AgMg4Zn (Cmmm)

This crystal was derived from AgZn5 (P-62m) by replacing 80% of the Zn by Mg in an ordered pattern.

r2SCAN: meta-GGA DFT (our DFT code), gave the structure
HSE06: hybrid DFT (our DFT code), relaxed for itself
PBEsol: plane-wave DFT (our DFT code), relaxed for itself
MACE-MPA-0: machine-learned potential, relaxed for itself

Computing times, on virtual CPUs of a shared AMD EPYC server
Method | k-points | One run
r2SCAN (our DFT code) | 10×10×9 | 84 s on 1 CPU
r2SCAN (VASP) | 10×10×9 | not given
PBEsol (our DFT code) | 10×10×9 | 1.8 min on 1 CPU
MS2 (VASP) | 10×10×9 | not given
HSE06 (our DFT code) | 8×8×7 | 56 s on 6 CPUs
MACE-MPA-0 | n/a | under 1 s on 1 CPU
One run is the wall time to compute the 6-atom cell from scratch, at fixed geometry with those k-points, plus any analysis of its bands, orbitals and charges, which differs between methods.

The cell's proportions changed by 38% as it relaxed. HSE06 tends to make a metal's bands too wide and its moments too large, so a GGA is often nearer to measurement. The density of states is a broadened average over interpolated bands, and can be 20% or more from the value at the Fermi level itself.

The crystal is orthorhombic (Cmmm). Its primitive cell in extended XYZ format, in Å:
6
Lattice="5.8702 -0.7266 0 -3.5643 4.7204 0 0 0 4.6151" pbc="T T T"
Mg -0.076 3.15 0
Mg 2.766 1.509 0
Mg -1.951 4.233 2.308
Mg 4.641 0.427 2.308
Zn 1.345 2.33 2.308
Ag 0.192 0.333 0

At 0 K, r2SCAN finds no imaginary vibration at the zone centre.

Property | Method and value
Formation energy (eV/atom) | r2SCAN gives −0.085, HSE06 gives −0.087, PBEsol gives −0.093, MACE-MPA-0 gives −0.102
Volume per atom (Å³) | r2SCAN gives 19.32, HSE06 gives 19.78, PBEsol gives 19.18, MACE-MPA-0 gives 19.79
Bulk modulus (GPa) | HSE06 gives 47, PBEsol gives 50, MACE-MPA-0 gives 43
Density of states within 0.4 eV of E_F (states/eV per atom) | r2SCAN gives 0.31, HSE06 gives 0.29, PBEsol gives 0.34

It has no band gap in r2SCAN. It has none in HSE06 either.